VFe10Pd12C6 (F-43m)

The starting structure is that of WFe22B6 (F-43m), with W replaced by V, the Fe on one of its sites replaced by Pd, and B replaced by C.

VASP relaxed the atoms and the lattice in PBE, with PBE PAW potentials (C, V_pv, Fe_pv, Pd), a 520 eV cutoff, Gaussian smearing of 0.1 eV and 4×4×4 k-points along the computed cell's own vectors. The spins are collinear and spin–orbit coupling is left out, so no moment has an orbital part. An atom's moment is the part within a sphere round it, so the atoms' moments needn't add up to the cell's. In a test, such moments on V to Ni lay typically 0.2 to 0.4 μB from measured ordered moments. In a test, a search of spin orders like the one below ended with antiparallel spins for three in four known antiferromagnets, and with parallel ones for seven in eight ferromagnets.

Computing times, on virtual CPUs of a shared Intel Xeon server
Method | k-points | Work | Runs | Total CPU time
PBE (VASP) | 4×4×4 | 1 cell of 29 atoms, relaxed | 5 | 6.6 h
A total includes any relaxation, mostly from another method's geometry, and further runs for band edges, spin states, other properties or references, whose cells and meshes can differ.

A machine-learned potential finds that the relaxed structure, once disturbed, distorts and gains about 30 meV per atom or more. The PBE formation energy is against the pure elements, each relaxed by the same method, and has no fitted corrections. In a test on known compounds, such values lay typically 0.05 eV per atom from measured enthalpies, and over 0.18 in one case of ten.

The crystal is cubic, F-43m (No. 216), with a = 11.134 Å. These and the sites are of the conventional cell, and the computed one has 29 atoms.

Element | Site | Position | Spin moment in PBE (μB)
C | 24f | 0, 0, 0.3087 | −0.10
V | 4d | 1/4, 1/4, 3/4 | −1.91
Fe | 4a | 0, 0, 0 | 3.12
Fe | 16e | 0.1114, 0.1114, 0.3886 | 1.49
Fe | 16e | 0.1130, 0.1130, 0.6130 | 1.52
Fe | 4c | 1/4, 1/4, 1/4 | 3.21
Pd | 48h | 0.0001, 0.1691, 0.8309 | 0.09

Net spin moment of the 29-atom cell: PBE gives 16.49 μB
Formation energy: PBE gives 0.228 eV/atom
Volume: PBE gives 11.90 Å³ per atom

In PBE the state given has antiparallel spins that don't cancel, and no gap or one of under 0.1 eV. Its spins started with sizes of 2.5 μB on V and 3 μB on Fe. The crystal was first relaxed from a start with parallel spins, and two other patterns of signs were then tried at that geometry. The first state is the one given. The nearest other had antiparallel spins that don't cancel, with a net moment of 8.48 μB for this cell, and lay 32 meV per atom of Fe or V above it. An order that wasn't tried may lie lower. The relaxation kept the symmetry of the atoms and their starting spins. Any distortions of under 0.02 Å were then averaged out.

As the formation energy is positive, the crystal is unstable against its elements in this method.